Relaxed structures: BaTiO3

In BaTiO3, one Ti atom in 8 was replaced by Ni, Nb or Sn. All runs used one cell of 40 atoms, in which the atoms and the lattice relaxed.

Ni substituting for Ti in BaTiO3 (Pm-3m), 1 in 8, relaxed in LDA (VASP):
{"group": "Pm-3m", "cell": {"a": 7.846}, "sites": [["Ba", "8g", 0.2481, 0.2481, 0.2481], ["Ni", "1a", 0, 0, 0], ["O", "6e", 0, 0, 0.2455], ["O", "6f", 0.2494, 0.5, 0.5], ["O", "12h", 0, 0.2493, 0.5], ["Ti", "1b", 0.5, 0.5, 0.5], ["Ti", "3c", 0, 0.5, 0.5], ["Ti", "3d", 0, 0, 0.5]]}

Nb substituting for Ti in BaTiO3 (Pm-3m), 1 in 8, relaxed in LDA (VASP):
{"group": "Pm-3m", "cell": {"a": 7.908}, "sites": [["Ba", "8g", 0.253, 0.253, 0.253], ["Nb", "1a", 0, 0, 0], ["O", "6e", 0, 0, 0.2504], ["O", "6f", 0.2503, 0.5, 0.5], ["O", "12h", 0, 0.2496, 0.5], ["Ti", "1b", 0.5, 0.5, 0.5], ["Ti", "3c", 0, 0.5, 0.5], ["Ti", "3d", 0, 0, 0.5]]}

Sn substituting for Ti in BaTiO3 (Pm-3m), 1 in 8, relaxed in LDA (VASP):
{"group": "Pm-3m", "cell": {"a": 7.917}, "sites": [["Ba", "8g", 0.2521, 0.2521, 0.2521], ["O", "6e", 0, 0, 0.2578], ["O", "6f", 0.2507, 0.5, 0.5], ["O", "12h", 0, 0.2511, 0.5], ["Sn", "1a", 0, 0, 0], ["Ti", "1b", 0.5, 0.5, 0.5], ["Ti", "3c", 0, 0.5, 0.5], ["Ti", "3d", 0, 0, 0.5]]}
